Relaxed structures: HfZrNi6

Biaxial strain was applied to HfZrNi6 in the (10-10) plane. Positive strain is tensile. The atoms and the rest of the lattice relaxed, so that the only stress is the imposed one.

HfZrNi6 (P-6m2), relaxed in PBEsol (VASP):
{"group": "P-6m2", "cell": {"a": 5.217, "c": 4.242}, "sites": [["Hf", "1c", "1/3", "2/3", 0], ["Ni", "3j", 0.3122, 0.1561, 0], ["Ni", "3k", 0.1569, 0.3138, 0.5], ["Zr", "1f", "2/3", "1/3", 0.5]]}

HfZrNi6 (P-6m2), relaxed in MS2 (VASP):
{"group": "P-6m2", "cell": {"a": 5.216, "c": 4.232}, "sites": [["Hf", "1c", "1/3", "2/3", 0], ["Ni", "3j", 0.3108, 0.1554, 0], ["Ni", "3k", 0.1566, 0.3132, 0.5], ["Zr", "1f", "2/3", "1/3", 0.5]]}

HfZrNi6 (P-6m2), -0.5% biaxial strain in the (10-10) plane, relaxed in PBEsol (VASP):
{"group": "Amm2", "cell": {"a": 4.22, "b": 5.191, "c": 9.074}, "sites": [["Hf", "2a", 0, 0, 0.3327], ["Ni", "2a", 0, 0, 0.8443], ["Ni", "2b", 0.5, 0, 0.1565], ["Ni", "4d", 0, 0.2347, 0.0777], ["Ni", "4e", 0.5, 0.2359, 0.9219], ["Zr", "2b", 0.5, 0, 0.6673]]}

HfZrNi6 (P-6m2), -1% biaxial strain in the (10-10) plane, relaxed in PBEsol (VASP):
{"group": "Amm2", "cell": {"a": 4.199, "b": 5.164, "c": 9.114}, "sites": [["Hf", "2a", 0, 0, 0.332], ["Ni", "2a", 0, 0, 0.8447], ["Ni", "2b", 0.5, 0, 0.1561], ["Ni", "4d", 0, 0.2352, 0.0773], ["Ni", "4e", 0.5, 0.2364, 0.9222], ["Zr", "2b", 0.5, 0, 0.668]]}

HfZrNi6 (P-6m2), -1.5% biaxial strain in the (10-10) plane, relaxed in PBEsol (VASP):
{"group": "Amm2", "cell": {"a": 4.178, "b": 5.138, "c": 9.156}, "sites": [["Hf", "2a", 0, 0, 0.3313], ["Ni", "2a", 0, 0, 0.8452], ["Ni", "2b", 0.5, 0, 0.1557], ["Ni", "4d", 0, 0.2358, 0.077], ["Ni", "4e", 0.5, 0.2369, 0.9226], ["Zr", "2b", 0.5, 0, 0.6688]]}

HfZrNi6 (P-6m2), -1.5% biaxial strain in the (10-10) plane, relaxed in MS2 (VASP):
{"group": "Amm2", "cell": {"a": 4.169, "b": 5.138, "c": 9.155}, "sites": [["Hf", "2a", 0, 0, 0.3314], ["Ni", "2a", 0, 0, 0.8454], ["Ni", "2b", 0.5, 0, 0.1559], ["Ni", "4d", 0, 0.2342, 0.0762], ["Ni", "4e", 0.5, 0.2361, 0.9231], ["Zr", "2b", 0.5, 0, 0.6688]]}

HfZrNi6 (P-6m2), -1.5% biaxial strain in the (10-10) plane, other dimensions held, relaxed in PBEsol (VASP):
{"group": "Amm2", "cell": {"a": 4.178, "b": 5.138, "c": 9.036}, "sites": [["Hf", "2a", 0, 0, 0.3323], ["Ni", "2a", 0, 0, 0.8442], ["Ni", "2b", 0.5, 0, 0.1566], ["Ni", "4d", 0, 0.2354, 0.0776], ["Ni", "4e", 0.5, 0.2365, 0.922], ["Zr", "2b", 0.5, 0, 0.6677]]}
